Relaxed structures: Ba2Au4AgZn3

In Ba2Au4AgZn3, one Zn atom in 9 (4-fold site) was replaced by Li, Al or In. All runs used one cell of 30 atoms, in which the atoms and the lattice relaxed.

Ba2Au4AgZn3 (C222), relaxed in PBEsol:
{"group": "C222", "cell": {"a": 6.573, "b": 6.652, "c": 10.23}, "sites": [["Ag", "2a", 0, 0, 0], ["Au", "2c", 0, 0.5, 0.5], ["Au", "2d", 0, 0, 0.5], ["Au", "4k", 0.25, 0.25, 0.863], ["Ba", "4k", 0.25, 0.25, 0.2524], ["Zn", "2b", 0, 0.5, 0], ["Zn", "4k", 0.25, 0.25, 0.6127]]}

Li substituting for Zn (4-fold site) in Ba2Au4AgZn3 (C222), 1 in 9, relaxed in PBEsol:
{"group": "C222", "cell": {"a": 6.523, "b": 19.855, "c": 10.39}, "sites": [["Ag", "2a", 0, 0, 0], ["Ag", "4g", 0, 0.3416, 0], ["Au", "2c", 0, 0.5, 0.5], ["Au", "2d", 0, 0, 0.5], ["Au", "4h", 0, 0.1726, 0.5], ["Au", "4h", 0, 0.3273, 0.5], ["Au", "4k", 0.25, 0.25, 0.1249], ["Au", "8l", 0.2393, 0.0839, 0.8519], ["Ba", "4k", 0.25, 0.25, 0.7547], ["Ba", "8l", 0.2483, 0.417, 0.2582], ["Li", "2b", 0, 0.5, 0], ["Zn", "4g", 0, 0.1625, 0], ["Zn", "4k", 0.25, 0.25, 0.3721], ["Zn", "8l", 0.2496, 0.0862, 0.6052]]}

Li substituting for Zn (4-fold site) in Ba2Au4AgZn3 (C222), 1 in 9, relaxed in r2SCAN:
{"group": "C222", "cell": {"a": 6.645, "b": 20.177, "c": 10.389}, "sites": [["Ag", "2a", 0, 0, 0], ["Ag", "4g", 0, 0.3381, 0], ["Au", "2c", 0, 0.5, 0.5], ["Au", "2d", 0, 0, 0.5], ["Au", "4h", 0, 0.1691, 0.5], ["Au", "4h", 0, 0.3308, 0.5], ["Au", "4k", 0.25, 0.25, 0.1327], ["Au", "8l", 0.2396, 0.0852, 0.8562], ["Ba", "4k", 0.25, 0.25, 0.7491], ["Ba", "8l", 0.2489, 0.4167, 0.2556], ["Li", "2b", 0, 0.5, 0], ["Zn", "4g", 0, 0.1665, 0], ["Zn", "4k", 0.25, 0.25, 0.383], ["Zn", "8l", 0.2497, 0.0844, 0.6072]]}

Li substituting for Zn (4-fold site) in Ba2Au4AgZn3 (C222), 1 in 9, relaxed in HSE06:
{"group": "C222", "cell": {"a": 6.697, "b": 20.345, "c": 10.482}, "sites": [["Ag", "2b", 0, 0.5, 0], ["Ag", "4g", 0, 0.1625, 0], ["Au", "2c", 0, 0.5, 0.5], ["Au", "2d", 0, 0, 0.5], ["Au", "4h", 0, 0.169, 0.5], ["Au", "4h", 0, 0.3311, 0.5], ["Au", "4k", 0.25, 0.25, 0.866], ["Au", "8l", 0.241, 0.415, 0.1436], ["Ba", "4k", 0.25, 0.25, 0.2519], ["Ba", "8l", 0.2493, 0.0833, 0.7438], ["Li", "2a", 0, 0, 0], ["Zn", "4g", 0, 0.3336, 0], ["Zn", "4k", 0.25, 0.25, 0.6161], ["Zn", "8l", 0.2497, 0.4157, 0.3928]]}

Al substituting for Zn (4-fold site) in Ba2Au4AgZn3 (C222), 1 in 9, relaxed in PBEsol:
{"group": "C222", "cell": {"a": 6.545, "b": 19.886, "c": 10.317}, "sites": [["Ag", "2b", 0, 0.5, 0], ["Ag", "4g", 0, 0.1662, 0], ["Al", "2a", 0, 0, 0], ["Au", "2c", 0, 0.5, 0.5], ["Au", "2d", 0, 0, 0.5], ["Au", "4h", 0, 0.1674, 0.5], ["Au", "4h", 0, 0.3328, 0.5], ["Au", "4k", 0.25, 0.25, 0.8641], ["Au", "8l", 0.2405, 0.0801, 0.1372], ["Ba", "4k", 0.25, 0.25, 0.2513], ["Ba", "8l", 0.2472, 0.4157, 0.7437], ["Zn", "4g", 0, 0.3365, 0], ["Zn", "4k", 0.25, 0.25, 0.6148], ["Zn", "8l", 0.2492, 0.0837, 0.3861]]}

Al substituting for Zn (4-fold site) in Ba2Au4AgZn3 (C222), 1 in 9, relaxed in r2SCAN:
{"group": "C222", "cell": {"a": 6.66, "b": 20.213, "c": 10.322}, "sites": [["Ag", "2a", 0, 0, 0], ["Ag", "4g", 0, 0.3333, 0], ["Al", "2b", 0, 0.5, 0], ["Au", "2c", 0, 0.5, 0.5], ["Au", "2d", 0, 0, 0.5], ["Au", "4h", 0, 0.1668, 0.5], ["Au", "4h", 0, 0.3332, 0.5], ["Au", "4k", 0.25, 0.25, 0.1365], ["Au", "8l", 0.2387, 0.4202, 0.8642], ["Ba", "4k", 0.25, 0.25, 0.7478], ["Ba", "8l", 0.247, 0.0843, 0.2561], ["Zn", "4g", 0, 0.1639, 0], ["Zn", "4k", 0.25, 0.25, 0.3884], ["Zn", "8l", 0.2493, 0.4165, 0.6128]]}

Al substituting for Zn (4-fold site) in Ba2Au4AgZn3 (C222), 1 in 9, relaxed in HSE06:
{"group": "C222", "cell": {"a": 6.733, "b": 20.363, "c": 10.377}, "sites": [["Ag", "2a", 0, 0, 0], ["Ag", "4g", 0, 0.333, 0], ["Al", "2b", 0, 0.5, 0], ["Au", "2c", 0, 0.5, 0.5], ["Au", "2d", 0, 0, 0.5], ["Au", "4h", 0, 0.1664, 0.5], ["Au", "4h", 0, 0.3335, 0.5], ["Au", "4k", 0.25, 0.25, 0.1371], ["Au", "8l", 0.2363, 0.4208, 0.8651], ["Ba", "4k", 0.25, 0.25, 0.7468], ["Ba", "8l", 0.2478, 0.084, 0.2558], ["Zn", "4g", 0, 0.1639, 0], ["Zn", "4k", 0.25, 0.25, 0.3895], ["Zn", "8l", 0.2494, 0.4167, 0.6128]]}

In substituting for Zn (4-fold site) in Ba2Au4AgZn3 (C222), 1 in 9, relaxed in PBEsol:
{"group": "C222", "cell": {"a": 6.514, "b": 19.902, "c": 10.441}, "sites": [["Ag", "2a", 0, 0, 0], ["Ag", "4g", 0, 0.3402, 0], ["Au", "2c", 0, 0.5, 0.5], ["Au", "2d", 0, 0, 0.5], ["Au", "4h", 0, 0.1734, 0.5], ["Au", "4h", 0, 0.3269, 0.5], ["Au", "4k", 0.25, 0.25, 0.1247], ["Au", "8l", 0.2394, 0.084, 0.8505], ["Ba", "4k", 0.25, 0.25, 0.7554], ["Ba", "8l", 0.2498, 0.0843, 0.2613], ["In", "2b", 0, 0.5, 0], ["Zn", "4g", 0, 0.1614, 0], ["Zn", "4k", 0.25, 0.25, 0.3712], ["Zn", "8l", 0.2496, 0.0867, 0.6053]]}

In substituting for Zn (4-fold site) in Ba2Au4AgZn3 (C222), 1 in 9, relaxed in r2SCAN:
{"group": "C222", "cell": {"a": 6.672, "b": 20.238, "c": 10.398}, "sites": [["Ag", "2a", 0, 0, 0], ["Ag", "4g", 0, 0.3355, 0], ["Au", "2c", 0, 0.5, 0.5], ["Au", "2d", 0, 0, 0.5], ["Au", "4h", 0, 0.1693, 0.5], ["Au", "4h", 0, 0.3313, 0.5], ["Au", "4k", 0.25, 0.25, 0.1339], ["Au", "8l", 0.2402, 0.0859, 0.8564], ["Ba", "4k", 0.25, 0.25, 0.7484], ["Ba", "8l", 0.2485, 0.0845, 0.2587], ["In", "2b", 0, 0.5, 0], ["Zn", "4g", 0, 0.1656, 0], ["Zn", "4k", 0.25, 0.25, 0.3842], ["Zn", "8l", 0.2497, 0.0844, 0.608]]}

In substituting for Zn (4-fold site) in Ba2Au4AgZn3 (C222), 1 in 9, relaxed in HSE06:
{"group": "C222", "cell": {"a": 6.745, "b": 20.357, "c": 10.468}, "sites": [["Ag", "2a", 0, 0, 0], ["Ag", "4g", 0, 0.3356, 0], ["Au", "2c", 0, 0.5, 0.5], ["Au", "2d", 0, 0, 0.5], ["Au", "4h", 0, 0.1693, 0.5], ["Au", "4h", 0, 0.3312, 0.5], ["Au", "4k", 0.25, 0.25, 0.1339], ["Au", "8l", 0.2424, 0.0851, 0.8564], ["Ba", "4k", 0.25, 0.25, 0.748], ["Ba", "8l", 0.2483, 0.0844, 0.2588], ["In", "2b", 0, 0.5, 0], ["Zn", "4g", 0, 0.165, 0], ["Zn", "4k", 0.25, 0.25, 0.3845], ["Zn", "8l", 0.2497, 0.0844, 0.6076]]}
